Relaxed structures: Hf5TiC3N3

In Hf5TiC3N3, one N atom in 9 (site 2 of 3) was replaced by B or O. All runs used one cell of 36 atoms, in which the atoms and the lattice relaxed.

Hf5TiC3N3 (P3m1), relaxed in HISS:
{"group": "P3m1", "cell": {"a": 3.201, "c": 15.65}, "sites": [["C", "1a", 0, 0, 0.2403], ["C", "1b", "1/3", "2/3", 0.4161], ["C", "1b", "1/3", "2/3", 0.9202], ["Hf", "1a", 0, 0, 0.0041], ["Hf", "1a", 0, 0, 0.4958], ["Hf", "1b", "1/3", "2/3", 0.6681], ["Hf", "1c", "2/3", "1/3", 0.3279], ["Hf", "1c", "2/3", "1/3", 0.8368], ["N", "1a", 0, 0, 0.7485], ["N", "1c", "2/3", "1/3", 0.0875], ["N", "1c", "2/3", "1/3", 0.5859], ["Ti", "1b", "1/3", "2/3", 0.1688]]}

B substituting for N (site 2 of 3) in Hf5TiC3N3 (P3m1), 1 in 9, relaxed in r2SCAN:
{"group": "P31m", "cell": {"a": 5.586, "c": 15.762}, "sites": [["B", "1a", 0, 0, 0.4152], ["C", "3c", 0, 0.3327, 0.586], ["C", "3c", 0, 0.3333, 0.0794], ["C", "3c", 0, 0.6671, 0.7596], ["Hf", "1a", 0, 0, 0.1615], ["Hf", "1a", 0, 0, 0.6722], ["Hf", "2b", "1/3", "2/3", 0.1622], ["Hf", "2b", "1/3", "2/3", 0.6723], ["Hf", "3c", 0, 0.3317, 0.3329], ["Hf", "3c", 0, 0.6646, 0.5047], ["Hf", "3c", 0, 0.6666, 0.9955], ["N", "1a", 0, 0, 0.9133], ["N", "2b", "1/3", "2/3", 0.4132], ["N", "2b", "1/3", "2/3", 0.9133], ["N", "3c", 0, 0.6674, 0.249], ["Ti", "3c", 0, 0.3332, 0.8315]]}

B substituting for N (site 2 of 3) in Hf5TiC3N3 (P3m1), 1 in 9, relaxed in PBEsol:
{"group": "P31m", "cell": {"a": 5.55, "c": 15.656}, "sites": [["B", "1a", 0, 0, 0.4155], ["C", "3c", 0, 0.3325, 0.5864], ["C", "3c", 0, 0.3333, 0.0791], ["C", "3c", 0, 0.6672, 0.7597], ["Hf", "1a", 0, 0, 0.1617], ["Hf", "1a", 0, 0, 0.6725], ["Hf", "2b", "1/3", "2/3", 0.1624], ["Hf", "2b", "1/3", "2/3", 0.6727], ["Hf", "3c", 0, 0.3335, 0.3326], ["Hf", "3c", 0, 0.6631, 0.5046], ["Hf", "3c", 0, 0.6666, 0.995], ["N", "1a", 0, 0, 0.9125], ["N", "2b", "1/3", "2/3", 0.414], ["N", "2b", "1/3", "2/3", 0.9125], ["N", "3c", 0, 0.6677, 0.2487], ["Ti", "3c", 0, 0.3332, 0.8321]]}

B substituting for N (site 2 of 3) in Hf5TiC3N3 (P3m1), 1 in 9, relaxed in HSE06:
{"group": "P31m", "cell": {"a": 5.579, "c": 15.747}, "sites": [["B", "1a", 0, 0, 0.4151], ["C", "3c", 0, 0.3327, 0.5863], ["C", "3c", 0, 0.3334, 0.0791], ["C", "3c", 0, 0.6671, 0.7605], ["Hf", "1a", 0, 0, 0.1614], ["Hf", "1a", 0, 0, 0.6723], ["Hf", "2b", "1/3", "2/3", 0.1621], ["Hf", "2b", "1/3", "2/3", 0.6723], ["Hf", "3c", 0, 0.332, 0.3329], ["Hf", "3c", 0, 0.6643, 0.5049], ["Hf", "3c", 0, 0.6666, 0.9955], ["N", "1a", 0, 0, 0.9125], ["N", "2b", "1/3", "2/3", 0.4133], ["N", "2b", "1/3", "2/3", 0.9125], ["N", "3c", 0, 0.6672, 0.2489], ["Ti", "3c", 0, 0.3332, 0.8315]]}

B substituting for N (site 2 of 3) in Hf5TiC3N3 (P3m1), 1 in 9, relaxed in HISS:
{"group": "P31m", "cell": {"a": 5.564, "c": 15.714}, "sites": [["B", "1a", 0, 0, 0.4151], ["C", "3c", 0, 0.3328, 0.5863], ["C", "3c", 0, 0.3334, 0.0791], ["C", "3c", 0, 0.667, 0.7607], ["Hf", "1a", 0, 0, 0.1612], ["Hf", "1a", 0, 0, 0.6722], ["Hf", "2b", "1/3", "2/3", 0.1619], ["Hf", "2b", "1/3", "2/3", 0.6722], ["Hf", "3c", 0, 0.3315, 0.333], ["Hf", "3c", 0, 0.6647, 0.5049], ["Hf", "3c", 0, 0.6666, 0.9956], ["N", "1a", 0, 0, 0.9124], ["N", "2b", "1/3", "2/3", 0.4131], ["N", "2b", "1/3", "2/3", 0.9124], ["N", "3c", 0, 0.6669, 0.2489], ["Ti", "3c", 0, 0.3332, 0.8314]]}

O substituting for N (site 2 of 3) in Hf5TiC3N3 (P3m1), 1 in 9, relaxed in r2SCAN:
{"group": "P31m", "cell": {"a": 5.573, "c": 15.703}, "sites": [["C", "3c", 0, 0.3327, 0.5834], ["C", "3c", 0, 0.334, 0.0801], ["C", "3c", 0, 0.6663, 0.7588], ["Hf", "1a", 0, 0, 0.1658], ["Hf", "1a", 0, 0, 0.6707], ["Hf", "2b", "1/3", "2/3", 0.1625], ["Hf", "2b", "1/3", "2/3", 0.6735], ["Hf", "3c", 0, 0.3499, 0.3305], ["Hf", "3c", 0, 0.6543, 0.5051], ["Hf", "3c", 0, 0.6671, 0.9957], ["N", "1a", 0, 0, 0.9134], ["N", "2b", "1/3", "2/3", 0.4161], ["N", "2b", "1/3", "2/3", 0.9137], ["N", "3c", 0, 0.6679, 0.2512], ["O", "1a", 0, 0, 0.41], ["Ti", "3c", 0, 0.3314, 0.8315]]}

O substituting for N (site 2 of 3) in Hf5TiC3N3 (P3m1), 1 in 9, relaxed in PBEsol:
{"group": "P31m", "cell": {"a": 5.538, "c": 15.594}, "sites": [["C", "3c", 0, 0.3327, 0.5841], ["C", "3c", 0, 0.3338, 0.0798], ["C", "3c", 0, 0.6663, 0.7589], ["Hf", "1a", 0, 0, 0.1657], ["Hf", "1a", 0, 0, 0.6711], ["Hf", "2b", "1/3", "2/3", 0.1626], ["Hf", "2b", "1/3", "2/3", 0.6734], ["Hf", "3c", 0, 0.3487, 0.3308], ["Hf", "3c", 0, 0.6552, 0.5045], ["Hf", "3c", 0, 0.6671, 0.9953], ["N", "1a", 0, 0, 0.9125], ["N", "2b", "1/3", "2/3", 0.4164], ["N", "2b", "1/3", "2/3", 0.9127], ["N", "3c", 0, 0.6677, 0.2508], ["O", "1a", 0, 0, 0.411], ["Ti", "3c", 0, 0.3319, 0.8323]]}

O substituting for N (site 2 of 3) in Hf5TiC3N3 (P3m1), 1 in 9, relaxed in HSE06:
{"group": "P31m", "cell": {"a": 5.564, "c": 15.686}, "sites": [["C", "3c", 0, 0.3326, 0.5837], ["C", "3c", 0, 0.334, 0.0798], ["C", "3c", 0, 0.6663, 0.7596], ["Hf", "1a", 0, 0, 0.166], ["Hf", "1a", 0, 0, 0.6709], ["Hf", "2b", "1/3", "2/3", 0.1625], ["Hf", "2b", "1/3", "2/3", 0.6735], ["Hf", "3c", 0, 0.3499, 0.3305], ["Hf", "3c", 0, 0.6542, 0.5051], ["Hf", "3c", 0, 0.6672, 0.9956], ["N", "1a", 0, 0, 0.9126], ["N", "2b", "1/3", "2/3", 0.4164], ["N", "2b", "1/3", "2/3", 0.913], ["N", "3c", 0, 0.6675, 0.251], ["O", "1a", 0, 0, 0.41], ["Ti", "3c", 0, 0.3316, 0.8314]]}

O substituting for N (site 2 of 3) in Hf5TiC3N3 (P3m1), 1 in 9, relaxed in HISS:
{"group": "P31m", "cell": {"a": 5.549, "c": 15.653}, "sites": [["C", "3c", 0, 0.3326, 0.5836], ["C", "3c", 0, 0.334, 0.0797], ["C", "3c", 0, 0.6663, 0.7599], ["Hf", "1a", 0, 0, 0.1657], ["Hf", "1a", 0, 0, 0.6709], ["Hf", "2b", "1/3", "2/3", 0.1625], ["Hf", "2b", "1/3", "2/3", 0.6733], ["Hf", "3c", 0, 0.3496, 0.3304], ["Hf", "3c", 0, 0.6544, 0.5053], ["Hf", "3c", 0, 0.6672, 0.9958], ["N", "1a", 0, 0, 0.9127], ["N", "2b", "1/3", "2/3", 0.4162], ["N", "2b", "1/3", "2/3", 0.913], ["N", "3c", 0, 0.6676, 0.2511], ["O", "1a", 0, 0, 0.41], ["Ti", "3c", 0, 0.3317, 0.831]]}
